Relaxed structures: Rb2Se2O7

In Rb2Se2O7, one O atom in 28 (site 1 of 4) was replaced by N, P or Cl. All runs used one cell of 44 atoms, in which the atoms and the lattice relaxed.

Rb2Se2O7 (C2/c), relaxed in HSE06:
{"group": "C2/c", "cell": {"a": 13.497, "b": 7.936, "c": 7.871, "beta": 92.07}, "sites": [["O", "4e", 0, 0.4208, 0.75], ["O", "8f", 0.0555, 0.2087, 0.0102], ["O", "8f", 0.1534, 0.2004, 0.7213], ["O", "8f", 0.1672, 0.4778, 0.9192], ["Rb", "8f", 0.1458, 0.1524, 0.3555], ["Se", "8f", 0.1014, 0.3184, 0.8596]]}

Rb2Se2O7 (C2/c), relaxed in PBEsol:
{"group": "C2/c", "cell": {"a": 13.272, "b": 7.812, "c": 7.791, "beta": 92.74}, "sites": [["O", "4e", 0, 0.4319, 0.75], ["O", "8f", 0.0555, 0.2038, 0.0124], ["O", "8f", 0.1572, 0.201, 0.7208], ["O", "8f", 0.1717, 0.4823, 0.9292], ["Rb", "8f", 0.1455, 0.149, 0.358], ["Se", "8f", 0.1039, 0.3202, 0.863]]}

Rb2Se2O7 (C2/c), relaxed in r2SCAN:
{"group": "C2/c", "cell": {"a": 13.157, "b": 7.809, "c": 7.808, "beta": 93.98}, "sites": [["O", "4e", 0, 0.4344, 0.25], ["O", "8f", 0.0561, 0.207, 0.5104], ["O", "8f", 0.1573, 0.206, 0.2239], ["O", "8f", 0.173, 0.4837, 0.4338], ["Rb", "8f", 0.1453, 0.1458, 0.8601], ["Se", "8f", 0.1046, 0.3233, 0.3645]]}

Rb2Se2O7 (C2/c), relaxed in r2SCAN+rVV10:
{"group": "C2/c", "cell": {"a": 12.983, "b": 7.697, "c": 7.73, "beta": 94.6}, "sites": [["O", "4e", 0, 0.4395, 0.25], ["O", "8f", 0.0555, 0.2039, 0.5096], ["O", "8f", 0.1593, 0.2076, 0.2239], ["O", "8f", 0.175, 0.4855, 0.4416], ["Rb", "8f", 0.144, 0.1451, 0.8598], ["Se", "8f", 0.1057, 0.3245, 0.3662]]}

N substituting for O (site 1 of 4) in Rb2Se2O7 (C2/c), 1 in 28, spin-polarized, relaxed in HSE06:
{"group": "C2", "cell": {"a": 20.386, "b": 7.927, "c": 13.512, "beta": 129.53}, "sites": [["N", "2b", 0, 0.4359, 0.5], ["O", "2a", 0, 0.9535, 0], ["O", "4c", 0.014, 0.1742, 0.1673], ["O", "4c", 0.0146, 0.6788, 0.6647], ["O", "4c", 0.0848, 0.4052, 0.4078], ["O", "4c", 0.085, 0.8965, 0.9183], ["O", "4c", 0.1208, 0.5807, 0.175], ["O", "4c", 0.122, 0.0786, 0.6768], ["O", "4c", 0.1304, 0.1658, 0.0755], ["O", "4c", 0.1325, 0.6585, 0.5776], ["O", "4c", 0.1612, 0.3555, 0.8243], ["O", "4c", 0.1641, 0.8509, 0.3307], ["O", "4c", 0.235, 0.0756, 0.5815], ["O", "4c", 0.2355, 0.5824, 0.0789], ["O", "4c", 0.25, 0.2958, 0.7496], ["Rb", "4c", 0.0515, 0.5283, 0.9044], ["Rb", "4c", 0.0518, 0.0319, 0.406], ["Rb", "4c", 0.1968, 0.2227, 0.3433], ["Rb", "4c", 0.1972, 0.7261, 0.8415], ["Se", "4c", 0.055, 0.0561, 0.954], ["Se", "4c", 0.0554, 0.5552, 0.4525], ["Se", "4c", 0.195, 0.1947, 0.796], ["Se", "4c", 0.1952, 0.692, 0.2964]]}

N substituting for O (site 1 of 4) in Rb2Se2O7 (C2/c), 1 in 28, spin-polarized, relaxed in PBEsol:
{"group": "C2", "cell": {"a": 20.009, "b": 7.799, "c": 13.297, "beta": 128.99}, "sites": [["N", "2b", 0, 0.4275, 0.5], ["O", "2a", 0, 0.9427, 0], ["O", "4c", 0.0144, 0.1743, 0.1712], ["O", "4c", 0.015, 0.678, 0.6688], ["O", "4c", 0.0891, 0.3995, 0.4091], ["O", "4c", 0.0896, 0.8924, 0.9181], ["O", "4c", 0.1198, 0.5752, 0.1737], ["O", "4c", 0.1211, 0.0726, 0.6754], ["O", "4c", 0.1316, 0.1708, 0.0764], ["O", "4c", 0.1335, 0.6642, 0.578], ["O", "4c", 0.1551, 0.3602, 0.8214], ["O", "4c", 0.1586, 0.855, 0.3295], ["O", "4c", 0.235, 0.076, 0.5775], ["O", "4c", 0.2358, 0.584, 0.075], ["O", "4c", 0.2499, 0.3066, 0.7492], ["Rb", "4c", 0.053, 0.5253, 0.9058], ["Rb", "4c", 0.0531, 0.0289, 0.4077], ["Rb", "4c", 0.1956, 0.2254, 0.3415], ["Rb", "4c", 0.1957, 0.7297, 0.8392], ["Se", "4c", 0.0562, 0.5523, 0.4524], ["Se", "4c", 0.0566, 0.0546, 0.9531], ["Se", "4c", 0.193, 0.1964, 0.7959], ["Se", "4c", 0.1933, 0.6933, 0.297]]}

N substituting for O (site 1 of 4) in Rb2Se2O7 (C2/c), 1 in 28, spin-polarized, relaxed in r2SCAN:
{"group": "C2", "cell": {"a": 19.755, "b": 7.792, "c": 13.193, "beta": 127.96}, "sites": [["N", "2b", 0, 0.4242, 0.5], ["O", "2a", 0, 0.9404, 0], ["O", "4c", 0.0132, 0.1691, 0.1703], ["O", "4c", 0.014, 0.6729, 0.6683], ["O", "4c", 0.0919, 0.8911, 0.9194], ["O", "4c", 0.0925, 0.3999, 0.4106], ["O", "4c", 0.121, 0.5771, 0.1754], ["O", "4c", 0.1222, 0.0764, 0.677], ["O", "4c", 0.1302, 0.1685, 0.0742], ["O", "4c", 0.132, 0.6635, 0.576], ["O", "4c", 0.1537, 0.3618, 0.821], ["O", "4c", 0.156, 0.8549, 0.3286], ["O", "4c", 0.2364, 0.0802, 0.5788], ["O", "4c", 0.2372, 0.5882, 0.0766], ["O", "4c", 0.2498, 0.8088, 0.2508], ["Rb", "4c", 0.054, 0.5221, 0.9072], ["Rb", "4c", 0.0542, 0.0253, 0.4091], ["Rb", "4c", 0.1949, 0.2272, 0.3402], ["Rb", "4c", 0.1951, 0.733, 0.8387], ["Se", "4c", 0.0572, 0.0517, 0.9529], ["Se", "4c", 0.0575, 0.5512, 0.4518], ["Se", "4c", 0.1924, 0.6954, 0.2971], ["Se", "4c", 0.1926, 0.1995, 0.796]]}

N substituting for O (site 1 of 4) in Rb2Se2O7 (C2/c), 1 in 28, spin-polarized, relaxed in r2SCAN+rVV10:
{"group": "C2", "cell": {"a": 19.424, "b": 7.679, "c": 13.016, "beta": 127.49}, "sites": [["N", "2b", 0, 0.4201, 0.5], ["O", "2a", 0, 0.9349, 0], ["O", "4c", 0.0132, 0.1674, 0.1721], ["O", "4c", 0.0143, 0.673, 0.6703], ["O", "4c", 0.0955, 0.3991, 0.4109], ["O", "4c", 0.0957, 0.8889, 0.9211], ["O", "4c", 0.1216, 0.5727, 0.1751], ["O", "4c", 0.1229, 0.0733, 0.6766], ["O", "4c", 0.1299, 0.1712, 0.0745], ["O", "4c", 0.1317, 0.6668, 0.5758], ["O", "4c", 0.1497, 0.3641, 0.818], ["O", "4c", 0.1514, 0.8555, 0.326], ["O", "4c", 0.2365, 0.0817, 0.5767], ["O", "4c", 0.2374, 0.5905, 0.0747], ["O", "4c", 0.2494, 0.8137, 0.2507], ["Rb", "4c", 0.0539, 0.5211, 0.9081], ["Rb", "4c", 0.054, 0.0255, 0.4102], ["Rb", "4c", 0.1952, 0.2266, 0.3388], ["Rb", "4c", 0.1954, 0.7338, 0.8375], ["Se", "4c", 0.058, 0.0502, 0.9527], ["Se", "4c", 0.0581, 0.5509, 0.4511], ["Se", "4c", 0.1913, 0.6956, 0.2972], ["Se", "4c", 0.1918, 0.2009, 0.7959]]}

P substituting for O (site 1 of 4) in Rb2Se2O7 (C2/c), 1 in 28, spin-polarized, relaxed in HSE06:
{"group": "C2", "cell": {"a": 20.709, "b": 8.051, "c": 13.666, "beta": 130.7}, "sites": [["O", "2b", 0, 0.2108, 0.5], ["O", "4c", 0.0133, 0.432, 0.6634], ["O", "4c", 0.0151, 0.9258, 0.1745], ["O", "4c", 0.0816, 0.1541, 0.417], ["O", "4c", 0.095, 0.6756, 0.9011], ["O", "4c", 0.123, 0.8331, 0.6747], ["O", "4c", 0.1238, 0.3165, 0.1776], ["O", "4c", 0.1329, 0.4139, 0.5813], ["O", "4c", 0.1339, 0.9248, 0.0674], ["O", "4c", 0.1565, 0.5958, 0.3148], ["O", "4c", 0.1671, 0.1029, 0.8278], ["O", "4c", 0.2321, 0.3307, 0.0789], ["O", "4c", 0.234, 0.8349, 0.5746], ["O", "4c", 0.2471, 0.5406, 0.2483], ["P", "2a", 0, 0.6296, 0], ["Rb", "4c", 0.0492, 0.7855, 0.4056], ["Rb", "4c", 0.0532, 0.2592, 0.8964], ["Rb", "4c", 0.1957, 0.4832, 0.8457], ["Rb", "4c", 0.1968, 0.9692, 0.3352], ["Se", "4c", 0.0551, 0.3112, 0.4566], ["Se", "4c", 0.06, 0.8095, 0.9458], ["Se", "4c", 0.1947, 0.4378, 0.2952], ["Se", "4c", 0.1978, 0.9436, 0.7968]]}

P substituting for O (site 1 of 4) in Rb2Se2O7 (C2/c), 1 in 28, spin-polarized, relaxed in PBEsol:
{"group": "C2", "cell": {"a": 20.417, "b": 7.913, "c": 13.491, "beta": 130.64}, "sites": [["O", "2b", 0, 0.2001, 0.5], ["O", "4c", 0.0144, 0.4317, 0.6678], ["O", "4c", 0.0158, 0.9261, 0.1782], ["O", "4c", 0.0859, 0.1494, 0.4178], ["O", "4c", 0.0981, 0.6701, 0.9014], ["O", "4c", 0.1215, 0.8291, 0.672], ["O", "4c", 0.1217, 0.3108, 0.1719], ["O", "4c", 0.1343, 0.4192, 0.5829], ["O", "4c", 0.1355, 0.9285, 0.0694], ["O", "4c", 0.1474, 0.6016, 0.3045], ["O", "4c", 0.1629, 0.1069, 0.8275], ["O", "4c", 0.2318, 0.3293, 0.0749], ["O", "4c", 0.2365, 0.8385, 0.5729], ["O", "4c", 0.2462, 0.5514, 0.2466], ["P", "2a", 0, 0.6201, 0], ["Rb", "4c", 0.0507, 0.7821, 0.4063], ["Rb", "4c", 0.0537, 0.2587, 0.897], ["Rb", "4c", 0.195, 0.9719, 0.3321], ["Rb", "4c", 0.1957, 0.4834, 0.8448], ["Se", "4c", 0.0565, 0.3096, 0.4561], ["Se", "4c", 0.0609, 0.8068, 0.9459], ["Se", "4c", 0.1911, 0.4404, 0.2913], ["Se", "4c", 0.1962, 0.9446, 0.7975]]}

P substituting for O (site 1 of 4) in Rb2Se2O7 (C2/c), 1 in 28, spin-polarized, relaxed in r2SCAN:
{"group": "C2", "cell": {"a": 20.105, "b": 7.907, "c": 13.353, "beta": 129.28}, "sites": [["O", "2a", 0, 0.9455, 0], ["O", "4c", 0.0133, 0.1731, 0.1677], ["O", "4c", 0.0142, 0.6754, 0.6762], ["O", "4c", 0.089, 0.8956, 0.9194], ["O", "4c", 0.1017, 0.426, 0.4024], ["O", "4c", 0.1231, 0.5802, 0.1743], ["O", "4c", 0.1232, 0.0658, 0.6775], ["O", "4c", 0.132, 0.1662, 0.0789], ["O", "4c", 0.1337, 0.6803, 0.5681], ["O", "4c", 0.1506, 0.3502, 0.8156], ["O", "4c", 0.1603, 0.8574, 0.3257], ["O", "4c", 0.2329, 0.0847, 0.5771], ["O", "4c", 0.2357, 0.5868, 0.0732], ["O", "4c", 0.2469, 0.3033, 0.7489], ["P", "2b", 0, 0.3717, 0.5], ["Rb", "4c", 0.0517, 0.5249, 0.9072], ["Rb", "4c", 0.0553, 0.0098, 0.4001], ["Rb", "4c", 0.1947, 0.7265, 0.835], ["Rb", "4c", 0.1951, 0.2336, 0.3421], ["Se", "4c", 0.057, 0.0543, 0.9552], ["Se", "4c", 0.062, 0.5592, 0.4459], ["Se", "4c", 0.1924, 0.1917, 0.7961], ["Se", "4c", 0.1954, 0.6967, 0.2968]]}
